Relaxed structures: HfPdS4

In HfPdS4, every Hf atom was replaced by Ti or Zr. Each began in the structure of HfPdS4, and the atoms and the lattice relaxed within its symmetry.

HfPdS4 (P2/m), relaxed in rVV10 (our DFT code):
{"group": "P2/m", "cell": {"a": 5.665, "b": 3.647, "c": 6.064, "beta": 91.33}, "sites": [["Hf", "1a", 0, 0, 0], ["Pd", "1f", 0, 0.5, 0.5], ["S", "2m", 0.2455, 0, 0.651], ["S", "2n", 0.2619, 0.5, 0.176]]}

HfPdS4 (P2/m), relaxed in LDA (GPAW):
{"group": "P2/m", "cell": {"a": 5.429, "b": 3.55, "c": 5.814, "beta": 92.21}, "sites": [["Hf", "1a", 0, 0, 0], ["Pd", "1f", 0, 0.5, 0.5], ["S", "2m", 0.2528, 0, 0.6494], ["S", "2n", 0.2728, 0.5, 0.1798]]}

HfPdS4 (P2/m), relaxed in vdW-DF-C09 (SIESTA):
{"group": "P2/m", "cell": {"a": 5.465, "b": 3.58, "c": 5.854, "beta": 92.19}, "sites": [["Hf", "1a", 0, 0, 0], ["Pd", "1f", 0, 0.5, 0.5], ["S", "2m", 0.2568, 0, 0.652], ["S", "2n", 0.2751, 0.5, 0.1765]]}

ZrPdS4 (P2/m), relaxed in rVV10 (our DFT code):
{"group": "P2/m", "cell": {"a": 5.662, "b": 3.669, "c": 6.048, "beta": 91.84}, "sites": [["Pd", "1f", 0, 0.5, 0.5], ["S", "2m", 0.2476, 0, 0.6494], ["S", "2n", 0.2653, 0.5, 0.1788], ["Zr", "1a", 0, 0, 0]]}

ZrPdS4 (P2/m), relaxed in LDA (GPAW):
{"group": "P2/m", "cell": {"a": 5.41, "b": 3.568, "c": 5.776, "beta": 92.9}, "sites": [["Pd", "1f", 0, 0.5, 0.5], ["S", "2m", 0.2566, 0, 0.6483], ["S", "2n", 0.2782, 0.5, 0.1827], ["Zr", "1a", 0, 0, 0]]}

ZrPdS4 (P2/m), relaxed in r2SCAN+rVV10 (our DFT code):
{"group": "P2/m", "cell": {"a": 5.72, "b": 3.616, "c": 5.97, "beta": 91.82}, "sites": [["Pd", "1f", 0, 0.5, 0.5], ["S", "2m", 0.2409, 0, 0.6466], ["S", "2n", 0.2591, 0.5, 0.182], ["Zr", "1a", 0, 0, 0]]}

ZrPdS4 (P2/m), relaxed in vdW-DF-C09 (SIESTA):
{"group": "P2/m", "cell": {"a": 5.461, "b": 3.602, "c": 5.83, "beta": 92.77}, "sites": [["Pd", "1f", 0, 0.5, 0.5], ["S", "2m", 0.2594, 0, 0.6501], ["S", "2n", 0.2799, 0.5, 0.1796], ["Zr", "1a", 0, 0, 0]]}

TiPdS4 (P2/m), held on the lattice of HfPdS4, relaxed in rVV10 (our DFT code):
{"group": "P2/m", "cell": {"a": 5.662, "b": 3.648, "c": 6.063, "beta": 91.41}, "sites": [["Pd", "1f", 0, 0.5, 0.5], ["S", "2m", 0.2358, 0, 0.6657], ["S", "2n", 0.2456, 0.5, 0.167], ["Ti", "1a", 0, 0, 0]]}
